Monoclinic RbO2F2 from first principles

The starting structure is a calculated one from the Alexandria database (agm005839313).

How was it computed?
Our DFT code relaxed the cell in PBEsol, with our DFT code's soft PAW datasets, plane waves to 420 eV, Gaussian smearing of 0.1 eV. A copy was also relaxed with the hybrid HSE06 (our DFT code).

Computing times, on virtual CPUs of a shared AMD EPYC server
Method | k-points | One run
PBEsol (our DFT code) | 9×9×5 | 21 s on 1 CPU
HSE06 (our DFT code) | 7×7×4 | 38 s on 2 CPUs
One run is the wall time to compute the 5-atom cell from scratch, at fixed geometry with those k-points, plus any analysis of its bands, orbitals and charges, which differs between methods.

HSE06 tends to make a metal's bands too wide and its moments too large, so a GGA is often nearer to measurement. The density of states is a broadened average over interpolated bands, and can be 20% or more from the value at the Fermi level itself. A review of the runs doubts the density of states from AM05 (SIESTA), as the average over energy may be far from the value at the Fermi level itself, and can even change the other way.

Where are the atoms?
The crystal is monoclinic (C2/m). Its primitive cell in extended XYZ format, in Å:
5
Lattice="3.3375 -2.2005 0.1769 3.3375 2.2005 0.1769 -0.3653 0 6.9305" pbc="T T T"
O 2.592 0 3.473
O 3.717 0 3.812
F 2.286 0 1.517
F 4.024 0 5.767
Rb 0 0 0

What does the calculation predict?
Formation energy (eV/atom): PBEsol gives −1.089, HSE06 gives −0.783
Volume per atom (Å³): PBEsol gives 20.42, HSE06 gives 19.76
Density of states at E_F (states/eV per atom): PBEsol gives 0.86, HSE06 gives 0.52
Highest phonon at Γ (cm⁻¹): PBEsol gives 1602, HSE06 gives 1783

It has no band gap in PBEsol, and the states at the Fermi level are mainly O p. It has none in HSE06 either. Local-orbital AM05 in the program SIESTA disagrees on the volume per atom, giving 22.21 Å³. PBEsol in the program VASP has no result, as its relaxation didn't settle in 14 steps. r2SCAN in our DFT code has no result, as it relaxes the parent to another structure.

What is known of its stability?
At 0 K, PBEsol finds it unstable, with imaginary vibration at the zone centre (down to 37i cm⁻¹).